Relaxed structures: MoNiSi

In MoNiSi, one Ni atom in 8 was replaced by Fe, Cu or Pd. All runs used one cell of 24 atoms, in which the atoms and the lattice relaxed.

Fe substituting for Ni in MoNiSi (F-43m), 1 in 8, spin-polarized, relaxed in PBE (VASP):
{"group": "F-43m", "cell": {"a": 11.172}, "sites": [["Fe", "4a", 0, 0, 0], ["Mo", "16e", 0.1201, 0.1201, 0.1201], ["Mo", "16e", 0.1264, 0.1264, 0.6264], ["Ni", "4b", 0, 0, 0.5], ["Ni", "24g", 0.0061, 0.25, 0.25], ["Si", "16e", 0.1243, 0.1243, 0.3757], ["Si", "16e", 0.1273, 0.1273, 0.8727]]}

Cu substituting for Ni in MoNiSi (F-43m), 1 in 8, spin-polarized, relaxed in PBE (VASP):
{"group": "F-43m", "cell": {"a": 11.227}, "sites": [["Cu", "4a", 0, 0, 0], ["Mo", "16e", 0.1247, 0.1247, 0.6247], ["Mo", "16e", 0.1276, 0.1276, 0.1276], ["Ni", "4b", 0, 0, 0.5], ["Ni", "24g", 0.0024, 0.25, 0.75], ["Si", "16e", 0.125, 0.125, 0.375], ["Si", "16e", 0.1256, 0.1256, 0.8744]]}

Pd substituting for Ni in MoNiSi (F-43m), 1 in 8, spin-polarized, relaxed in PBE (VASP):
{"group": "F-43m", "cell": {"a": 11.272}, "sites": [["Mo", "16e", 0.124, 0.124, 0.624], ["Mo", "16e", 0.1486, 0.1486, 0.1486], ["Ni", "4b", 0, 0, 0.5], ["Ni", "24g", 0.0187, 0.25, 0.75], ["Pd", "4a", 0, 0, 0], ["Si", "16e", 0.1228, 0.1228, 0.8772], ["Si", "16e", 0.1244, 0.1244, 0.3756]]}
